Magnetic moments of MnBPO5 (P3121)

The starting structure is that of PbBPO5 (P3121), with Pb replaced by Mn.

Method
VASP relaxed the atoms and the lattice in PBE+U, with PBE PAW potentials (B, O, P, Mn_pv), a 520 eV cutoff, Gaussian smearing of 0.05 eV, U = 3.9 eV on Mn d and 4×4×3 k-points along the computed cell's own vectors. r2SCAN was run once at that geometry, with no U, from the same starting spins. The spins are collinear and spin–orbit coupling is left out, so no moment has an orbital part. An atom's moment is the part within a sphere round it, so the atoms' moments needn't add up to the cell's. In a test, such moments on V to Ni lay typically 0.2 to 0.4 μB from measured ordered moments. In a test, a search of spin orders like the one below ended with antiparallel spins for three in four known antiferromagnets, and with parallel ones for seven in eight ferromagnets.

Computing times, on virtual CPUs of a shared Intel Xeon server
Method | k-points | Work | Runs | Total CPU time
PBE+U (VASP) | 4×4×3 | 1 cell of 24 atoms, relaxed | 4 | 38 min
r2SCAN (VASP) | 4×4×3 | 1 cell of 24 atoms, fixed geometry | 1 | 33 min
A total includes any relaxation, mostly from another method's geometry, and further runs for band edges, spin states, other properties or references, whose cells and meshes can differ.

A machine-learned potential finds that the relaxed structure, once disturbed, distorts and gains about 26 meV per atom or more. The PBE+U formation energy is against the pure elements, each relaxed by the same method but with no U on Mn. It includes the fitted corrections of Wang et al. (2021) that the Materials Project uses: −0.687 eV for each O and −1.668 eV for each Mn. In a test on known compounds, such values lay typically 0.05 eV per atom from measured enthalpies, and over 0.18 in one case of ten. It doesn't show whether the crystal is stable against other compounds.

Results
Net spin moment of the 24-atom cell: PBE+U gives 5.00 μB, r2SCAN gives 5.00 μB
Formation energy: PBE+U gives −2.591 eV/atom
Volume: PBE+U gives 10.25 Å³ per atom

In PBE+U the state given has antiparallel spins that don't cancel, and a gap at the computed k-points. Its spins started with sizes of 5 μB on Mn. The crystal was first relaxed from a start with parallel spins, and one other pattern of signs was then tried at that geometry. That lay 2 meV per atom of Mn below the first state, so it was relaxed in its turn and is the one given. The first had parallel spins, with a net moment of 15.00 μB for this cell. So small a difference leaves the true order open. The relaxation kept the symmetry of the atoms and their starting spins. Any distortions of under 0.02 Å were then averaged out.

Structure
The crystal is trigonal (P3121). Its 24-atom cell in POSCAR format:
MnBPO5
1.0
6.4232 0 0
-3.2116 5.5627 0
0 0 6.8861
B O P Mn
3 15 3 3
Direct
0.1055 0.1055 0
0 0.8945 0.6667
0.8945 0 0.3333
0.8531 0.4826 0.0199
0.5174 0.3706 0.3532
0.6294 0.1469 0.6865
0.9541 0 0.8333
0 0.9541 0.1667
0.0459 0.0459 0.5
0.3622 0.1615 0.9612
0.8385 0.2007 0.2946
0.7993 0.6378 0.6279
0.2007 0.8385 0.7054
0.6378 0.7993 0.3721
0.1615 0.3622 0.0388
0.4826 0.8531 0.9801
0.1469 0.6294 0.3135
0.3706 0.5174 0.6468
0.5661 0.5661 0.5
0 0.4339 0.1667
0.4339 0 0.8333
0.6082 0.6082 0
0 0.3918 0.6667
0.3918 0 0.3333

Spin moments in μB, in the same order of atoms:
PBE+U: 0.00 0.00 0.00 0.01 0.00 0.00 0.02 0.00 0.00 0.00 0.00 0.01 0.00 0.00 0.01 0.00 0.00 0.01 0.00 0.00 0.01 4.68 4.68 −4.68
r2SCAN: 0.00 0.00 0.00 0.02 −0.01 0.01 0.02 0.00 0.00 0.01 0.00 0.02 0.01 0.00 0.02 0.01 −0.01 0.02 0.00 0.00 0.01 4.62 4.62 −4.62